Relaxed structures: TiNbSi4

Films of TiNbSi4 with (110) faces were cut to different thicknesses. Each has the bulk's composition, and bare surfaces. Indices refer to the conventional cell of the ordered crystal (F222). The in-plane lattice was held at the bulk's, and all atoms relaxed.

The (110) surface of TiNbSi4 (F222), 4.2 Å film, relaxed in PBE (GPAW):
12
Lattice="4.8212 0 0 0 8.6327 0 0 0 16.4336" pbc="T T F"
Si 4.224 0.601 7.075
Si 1.813 1.597 7.099
Si 1.813 4.877 7.1
Si 4.224 5.874 7.073
Nb 4.222 3.237 7.394
Ti 1.813 7.553 7.352
Nb 4.222 7.554 9.039
Ti 1.81 3.237 9.081
Si 1.81 0.561 9.333
Si 1.81 5.914 9.335
Si 4.22 1.558 9.36
Si 4.22 4.917 9.359

The (110) surface of TiNbSi4 (F222), 6.3 Å film, relaxed in PBE (GPAW):
18
Lattice="4.8212 0 0 0 8.6327 0 0 0 18.5214" pbc="T T F"
Si 0.303 6.201 6.434
Si 2.425 4.538 6.517
Nb 3.523 2.294 7.343
Ti 1.046 8.518 7.374
Si 0.048 4.331 7.911
Si 2.462 6.47 7.927
Si 3.456 0.003 8.445
Si 1.132 2.173 8.495
Ti 2.415 4.256 9.261
Nb 0.005 6.543 9.261
Si 3.699 2.173 10.026
Si 1.375 0.003 10.076
Si 4.783 4.331 10.61
Si 2.369 6.47 10.594
Ti 3.785 8.518 11.147
Nb 1.307 2.294 11.179
Si 2.406 4.538 12.004
Si 4.527 6.201 12.087

The (110) surface of TiNbSi4 (F222), 8.4 Å film, relaxed in PBE (GPAW):
24
Lattice="4.8212 0 0 0 8.6327 0 0 0 20.6092" pbc="T T F"
Si 0.562 6.26 6.431
Si 2.19 4.338 6.627
Nb 3.545 2.247 7.211
Ti 1.171 8.614 7.238
Si 4.769 4.347 7.896
Si 2.453 6.479 7.992
Si 1.149 2.198 8.415
Si 3.564 8.627 8.402
Ti 2.367 4.309 9.331
Nb 0.014 6.501 9.282
Si 1.343 0.031 9.86
Si 3.665 2.164 9.858
Si 4.695 4.347 10.749
Si 2.373 6.48 10.751
Nb 1.202 2.184 11.328
Ti 3.671 8.625 11.278
Si 2.474 4.31 12.208
Si 0.068 6.514 12.195
Si 3.585 2.162 12.617
Si 1.269 0.03 12.713
Ti 0.045 4.298 13.371
Nb 2.493 6.564 13.398
Si 3.848 0.021 13.983
Si 0.655 1.943 14.178
